Relaxed structures: Sn3Ge3Si4

Biaxial strain was applied to Sn3Ge3Si4 in the (100) plane. Positive strain is tensile. Indices refer to the conventional cell of the ordered crystal (Imm2). On the tetragonal axes of the simpler crystal in which Si and Ge aren't told apart, (100) is of the type {100}. The atoms and the rest of the lattice relaxed, so that the only stress is the imposed one.

Sn3Ge3Si4 (Imm2), +1.2% biaxial strain in the (100) plane, relaxed in PBE (VASP):
{"group": "Imm2", "cell": {"a": 4.148, "b": 4.225, "c": 29.944}, "sites": [["Ge", "2a", 0, 0, 0.7007], ["Ge", "2a", 0, 0, 0.8959], ["Ge", "2b", 0, 0.5, 0.5476], ["Si", "2a", 0, 0, 0.5032], ["Si", "2b", 0, 0.5, 0.1548], ["Si", "2b", 0, 0.5, 0.3505], ["Si", "2b", 0, 0.5, 0.7456], ["Sn", "2a", 0, 0, 0.1031], ["Sn", "2a", 0, 0, 0.2985], ["Sn", "2b", 0, 0.5, 0.9502]]}

Sn3Ge3Si4 (Imm2), +2.4% biaxial strain in the (100) plane, relaxed in PBE (VASP):
{"group": "Imm2", "cell": {"a": 4.114, "b": 4.275, "c": 30.299}, "sites": [["Ge", "2a", 0, 0, 0.5471], ["Ge", "2b", 0, 0.5, 0.7011], ["Ge", "2b", 0, 0.5, 0.896], ["Si", "2a", 0, 0, 0.1546], ["Si", "2a", 0, 0, 0.3502], ["Si", "2a", 0, 0, 0.7453], ["Si", "2b", 0, 0.5, 0.5035], ["Sn", "2a", 0, 0, 0.9497], ["Sn", "2b", 0, 0.5, 0.1037], ["Sn", "2b", 0, 0.5, 0.2988]]}

Sn3Ge3Si4 (Imm2), +3.6% biaxial strain in the (100) plane, relaxed in PBE (VASP):
{"group": "Imm2", "cell": {"a": 4.086, "b": 4.325, "c": 30.654}, "sites": [["Ge", "2a", 0, 0, 0.7013], ["Ge", "2a", 0, 0, 0.8961], ["Ge", "2b", 0, 0.5, 0.5466], ["Si", "2a", 0, 0, 0.5038], ["Si", "2b", 0, 0.5, 0.1545], ["Si", "2b", 0, 0.5, 0.3499], ["Si", "2b", 0, 0.5, 0.7452], ["Sn", "2a", 0, 0, 0.1042], ["Sn", "2a", 0, 0, 0.299], ["Sn", "2b", 0, 0.5, 0.9493]]}

Sn3Ge3Si4 (Imm2), +3.6% biaxial strain in the (100) plane, other dimensions held, relaxed in PBE (VASP):
{"group": "Imm2", "cell": {"a": 4.174, "b": 4.325, "c": 30.654}, "sites": [["Ge", "2a", 0, 0, 0.5472], ["Ge", "2b", 0, 0.5, 0.7011], ["Ge", "2b", 0, 0.5, 0.896], ["Si", "2a", 0, 0, 0.1546], ["Si", "2a", 0, 0, 0.3501], ["Si", "2a", 0, 0, 0.7455], ["Si", "2b", 0, 0.5, 0.5034], ["Sn", "2a", 0, 0, 0.9497], ["Sn", "2b", 0, 0.5, 0.1037], ["Sn", "2b", 0, 0.5, 0.2988]]}
